Computed properties of CsLaGe2O6 (P4/mmm)

This crystal was built from CsLaSn2O6 (P4/mmm; itself made from BaTiO3 by substitution) by replacing Sn by Ge.

We optimised the atoms and lattice with plane-wave r2SCAN in VASP, keeping the symmetry. We then ran the hybrid HSE06 (VASP) on the result. For comparison we relaxed it with PBEsol (VASP) and the machine-learned potential SevenNet-0.

Computing times, on virtual CPUs of a shared Intel Xeon server
Method | k-points | One run
r2SCAN (VASP) | 8×8×4 | 3 min on 2 CPUs
PBEsol (VASP) | 8×8×4 | 2.7 min on 1 CPU
rSCAN (VASP) | 8×8×4 | 6.7 min on 1 CPU
HSE06 (VASP) | 5×5×2 | 5 min on 8 CPUs
SevenNet-0 | n/a | under 1 s on 1 CPU
One run is the wall time to compute the 10-atom cell from scratch, at fixed geometry with those k-points, plus any analysis of its bands, orbitals and charges, which differs between methods.

The density of states is a broadened average over interpolated bands, and can be 20% or more from the value at the Fermi level itself.

{"space_group": "P4/mmm (No. 123)", "abc_angstrom": [3.937, 3.937, 7.726], "angles": [90, 90, 90], "sites": [["O", "1a", 0, 0, 0], ["O", "4i", 0, 0.5, 0.2186], ["O", "1b", 0, 0, 0.5], ["Ge", "2g", 0, 0, 0.2531], ["Cs", "1d", 0.5, 0.5, 0.5], ["La", "1c", 0.5, 0.5, 0]]}

Band gap (eV): r2SCAN gives 0.10, HSE06 gives 1.02, PBEsol gives 0.00
Formation energy (eV/atom): r2SCAN gives −2.177, PBEsol gives −2.097, SevenNet-0 gives −1.960
Volume per atom (Å³): r2SCAN gives 11.97, PBEsol gives 11.89, SevenNet-0 gives 12.27
Bulk modulus (GPa): SevenNet-0 gives 143
Density of states at E_F (states/eV per atom): PBEsol gives 0.14

At 0 K, SevenNet-0 finds it unstable, with imaginary vibration in a supercell of 40 atoms (down to 81i cm⁻¹).